Crystal record: TiMoAl4 (F222)

TiMoAl4 was modelled from TiTaAl4 (F222; itself made from TiSi2 by substitution) by replacing Ta by Mo.

VASP relaxed the cell in PBE, with PBE PAW potentials (Al, Ti_sv, Mo_sv), a 450 eV cutoff, Gaussian smearing of 0.1 eV. A copy was also relaxed with the machine-learned potential PET-OMat-S.

Computing times, on virtual CPUs of a shared server
Method | k-points | One run
PBE (VASP) | 9×9×9 | 2.5 min on 6 CPUs
PET-OMat-S | n/a | under 1 s on 1 CPU
One run is the wall time to compute the 6-atom cell from scratch, at fixed geometry with those k-points, plus any analysis of its bands, orbitals and charges, which differs between methods.

A machine-learned potential finds that this structure, once disturbed, distorts and gains at least 45 meV per atom. The density of states is a broadened average over interpolated bands, and can be 20% or more from the value at the Fermi level itself. Bulk TiMoAl4 was computed with parallel spins. At its relaxed geometry under PBE, one antiparallel start ends about 15 meV per magnetic atom higher, and no other order was tried.

data_TiMoAl4
_symmetry_space_group_name_H-M 'F222'
_symmetry_Int_Tables_number 22
_cell_length_a 5.029
_cell_length_b 8.366
_cell_length_c 9.131
_cell_angle_alpha 90
_cell_angle_beta 90
_cell_angle_gamma 90
loop_
_atom_site_label
_atom_site_fract_x
_atom_site_fract_y
_atom_site_fract_z
Al1 0 0.1702 0
Al2 0.25 0.0824 0.25
Ti1 0 0 0.5
Mo1 0.25 0.25 0.75

At 0 K, PET-OMat-S finds it unstable against strain.

Property | Method and value
Formation energy (eV/atom) | PBE gives −0.180, PET-OMat-S gives −0.203
Spin moment per atom (μB) | PBE gives 0.16
Volume per atom (Å³) | PBE gives 16.01, PET-OMat-S gives 15.94
Density of states at E_F (states/eV per atom) | PBE gives 0.94

It has no band gap in PBE, and the states at the Fermi level are mainly Ti d and Mo d.